Monoclinic BaSr4O5 from first principles

The starting structure is a calculated one from the Alexandria database (agm006086670).

Method
Structure relaxed by r2SCAN in our DFT code. Also run on that structure: the hybrid HSE06 (our DFT code). Relaxed separately: PBEsol (our DFT code) and the machine-learned potential SevenNet-0+D3(BJ).

Computing times, on virtual CPUs of a shared AMD EPYC server
Method | k-points | One run
r2SCAN (our DFT code) | 7×7×7 | 1.7 min on 1 CPU
PBEsol (our DFT code) | 7×7×7 | 76 s on 1 CPU
r2SCAN+D3(BJ)-ATM (our DFT code) | 7×7×7 | 64 s on 1 CPU
MVS (VASP) | 7×7×7 | not given
HSE06 (our DFT code) | 4×4×4 | 37 s on 2 CPUs
revPBE0 (our DFT code) | 4×4×4 | 46 s on 2 CPUs
SevenNet-0+D3(BJ) | n/a | under 1 s on 1 CPU
One run is the wall time to compute the 10-atom cell from scratch, at fixed geometry with those k-points, plus any analysis of its bands, orbitals and charges, which differs between methods.

A static permittivity above about 25 can be sensitive to the pseudopotential for Ba. Programs then differ by 10 to 40%, and two that agree can share an error.

Structure
The crystal is monoclinic, C2/m (No. 12), with a = 12.296 Å, b = 3.698 Å, c = 9.095 Å, β = 119.6°. Its sites are O 2c (0, 0, 1/2), 4i (0.2038, 0, 0.309), 4i (0.3942, 0, 0.108); Sr 4i (0.1982, 0, 0.796), 4i (0.3990, 0, 0.595); Ba 2a (0, 0, 0). Ba has 6 O at 2.69 to 2.71 Å; Sr has 6 O at 2.53 to 2.67 Å.

Stability
At 0 K, r2SCAN finds no imaginary vibration at the zone centre.

Properties
Property | Method and value
Band gap (eV) | r2SCAN gives 3.41, HSE06 gives 4.40, PBEsol gives 2.84
Formation energy (eV/atom) | r2SCAN gives −2.919, PBEsol gives −2.754, SevenNet-0+D3(BJ) gives −2.835
Volume per atom (Å³) | r2SCAN gives 17.98, PBEsol gives 17.57, SevenNet-0+D3(BJ) gives 18.04
Mean static permittivity | r2SCAN gives 21.4, PBEsol gives 25.7
Bulk modulus (GPa) | PBEsol gives 89, SevenNet-0+D3(BJ) gives 81
Harmonic-mean hole mass (m_e) | PBEsol gives 1.41

In r2SCAN the gap is nearly direct; the valence edge is mainly O p; the conduction edge is mainly Sr d and Ba d.